Relaxed structures: HgPbSe2

In HgPbSe2, a fraction x of the Se atoms was replaced by Te. Every composition used one cell of 8 atoms with 4 of these sites, and the atoms and the lattice relaxed.

Hg2Pb2TeSe3 (Fmm2), unstable to distortion according to a learned potential, relaxed in PBEsol (VASP):
{"group": "Fmm2", "cell": {"a": 8.977, "b": 9.321, "c": 13.425}, "sites": [["Hg", "8c", 0, 0.2453, 0.4974], ["Pb", "8d", 0.2297, 0, 0.7569], ["Se", "4a", 0, 0, 0.5994], ["Se", "8b", 0.25, 0.25, 0.3883], ["Te", "4a", 0, 0, 0.1153]]}

HgPbTeSe (Pmm2), relaxed in r2SCAN (our DFT code):
{"group": "Pmm2", "cell": {"a": 4.551, "b": 4.876, "c": 6.807}, "sites": [["Hg", "1d", 0.5, 0.5, 0.511], ["Pb", "1a", 0, 0, 0.974], ["Se", "1b", 0, 0.5, 0.7263], ["Te", "1c", 0.5, 0, 0.2887]]}

Hg2Pb2Te3Se (Fmm2), unstable to distortion according to a learned potential, relaxed in PBEsol (VASP):
{"group": "Fmm2", "cell": {"a": 9.237, "b": 9.558, "c": 13.955}, "sites": [["Hg", "8d", 0.2439, 0, 0.4975], ["Pb", "8c", 0, 0.2346, 0.2559], ["Se", "4a", 0, 0, 0.3943], ["Te", "4a", 0, 0, 0.8836], ["Te", "8b", 0.25, 0.25, 0.1076]]}

HgPbTe2 (P-4m2), relaxed in r2SCAN (our DFT code):
{"group": "P-4m2", "cell": {"a": 4.805, "c": 7.203}, "sites": [["Hg", "1c", 0.5, 0.5, 0.5], ["Pb", "1a", 0, 0, 0], ["Te", "2g", 0, 0.5, 0.282]]}
